Mg2GeTe4 (I-42m)

Mg2GeTe4 was derived from Mg2SiTe4 (I-42m) by replacing Si by Ge.

How was it computed?
VASP relaxed the cell in HSE06, with PBE PAW potentials (Mg, Ge_d, Te_GW), a 500 eV cutoff, Gaussian smearing of 0.02 eV, 25% exact exchange screened at 0.2 1/Å, and energies, forces and stresses corrected to twice the k-points along each axis by r2SCAN's change. That geometry also served for G0W0@PBE (VASP). A copy was also relaxed with r2SCAN (VASP).

Computing times, on virtual CPUs of a shared Intel Xeon server
Method | k-points | One run
HSE06 (VASP) | 2×2×2 | 2.7 min on 1 CPU
r2SCAN (VASP) | 5×5×5 | 3.5 min on 1 CPU
revTPSS (VASP) | 5×5×5 | 2.5 min on 2 CPUs
RS-DDH (VASP) | 3×3×3 | 2.6 min on 4 CPUs
G0W0@PBE (VASP) | 3×3×3 | 16 min on 16 CPUs
evGW0@PBEsol (VASP) | 3×3×3 | 17 min on 16 CPUs
One run is the wall time to compute the 7-atom cell from scratch, at fixed geometry with those k-points, plus any analysis of its bands, orbitals and charges, which differs between methods. One run of RS-DDH (VASP) leaves out the run for its permittivity. Semilocal runs correct the energies, forces and stresses of HSE06 (VASP) for a coarse k-mesh, and a single run's time leaves them out.

The G0W0@PBE k-mesh misses a band edge, which was reached by a step of 0.23 eV along the r2SCAN bands. Spin-orbit coupling is left out of the properties listed below, though the crystal holds Te. The HSE06 k-mesh is coarse, which can put its gap about 0.1 eV off.

What does the calculation predict?
Property | HSE06 | G0W0@PBE | r2SCAN
Band gap (eV) | 1.78 | 2.03 | 1.23
Formation energy (eV/atom) | −0.586 | n/a | −0.587
Volume per atom (Å³) | 35.23 | n/a | 35.24
Bulk modulus (GPa) | 23 | n/a | 24
Harmonic-mean electron mass (m_e) | n/a | n/a | 0.593

In HSE06 the gap is indirect; the valence edge is mainly Te p; the conduction edge is mainly Te p and Ge s. The self-consistent evGW0@PBEsol in the program VASP gives a band gap of 2.14 eV. Local-orbital WC in the program SIESTA disagrees on the formation energy, giving −0.402 eV/atom. PBEsol in the program GPAW disagrees on the formation energy, giving −0.414 eV/atom.

What is known of its stability?
At 0 K, PBEsol in the program GPAW finds no imaginary vibration at the zone centre.

Where are the atoms?
The crystal is tetragonal, I-42m (No. 121), with a = 6.602 Å, c = 11.315 Å. Its sites are Mg 4d (0, 1/2, 1/4); Ge 2a (0, 0, 0); Te 8i (0.259, 0.259, 0.3868).